Ag2ScPd2 (C2/m)

Ag2ScPd2 was built from Mg2ScPd2 (C2/m) by replacing Mg by Ag.

The geometry is from PBEsol (our DFT code, 420 eV cutoff) under symmetry constraints. Values from the hybrid HSE06 (our DFT code) follow a separate relaxation.

Computing times, on virtual CPUs of a shared AMD EPYC server
Method | k-points | One run
PBEsol (our DFT code) | 9×9×7 | 46 s on 1 CPU
r2SCAN (our DFT code) | 9×9×7 | 1.8 min on 1 CPU
r2SCAN-L (VASP) | 9×9×7 | not given
HSE03 (our DFT code) | 7×7×6 | 53 s on 4 CPUs
HSE06 (our DFT code) | 7×7×6 | 57 s on 4 CPUs
One run is the wall time to compute the 5-atom cell from scratch, at fixed geometry with those k-points, plus any analysis of its bands, orbitals and charges, which differs between methods.

The cell's proportions changed by 35% as it relaxed. The plasma energy is the unscreened one, from the bands' slopes on the Fermi surface, which was sampled on a fine grid of its own, and not on the k-mesh. It is not the plasmon's energy, which is shifted by transitions between bands. Among metals that have been measured, Drude fits to optical data mostly come within 10% of such values for simple and noble metals. They are up to about 40% lower for transition metals and their compounds, and lower still for strongly correlated ones. The mean over directions is a root mean square. The resistivity is only the part that phonons cause in a perfect, ordered crystal, by the Boltzmann equation with harmonic phonons and no thermal expansion. In tests, half of 74 compounds measured 1.1 to 2 times r2SCAN's value, or 1.2 to 2.1 times PBEsol's, in part from their defects. A quarter measured more, carbides often several times as much, and a few about a third less than was computed. The mean over directions is the inverse of the mean conductivity, and is near a polycrystal's value. HSE06 tends to make a metal's bands too wide and its moments too large, so a GGA is often nearer to measurement.

The crystal is monoclinic (C2/m). Its primitive cell in JSON:
{"lattice_angstrom": [[4.3616, -2.0051, -0.3205], [4.3616, 2.0051, -0.3205], [-3.7806, 0.0, 4.9287]], "species": ["Ag", "Ag", "Sc", "Pd", "Pd"], "fractional": [[0.1954, 0.1954, 0.5998], [0.8046, 0.8046, 0.4002], [0.0, 0.0, 0.0], [0.4029, 0.4029, 0.198], [0.5971, 0.5971, 0.802]]}

Property | Method and value
Formation energy (eV/atom) | PBEsol gives −0.464, HSE06 gives −0.555
Volume per atom (Å³) | PBEsol gives 16.27, HSE06 gives 16.96
Resistivity from phonons at 300 K (mean over directions), in μΩ cm | PBEsol gives 11.4
Drude plasma energy (mean over directions), in eV | PBEsol gives 4.79

It has no band gap in PBEsol. It has none in HSE03 or HSE06 either.

At 0 K, PBEsol finds no imaginary vibration in a supercell of 160 atoms.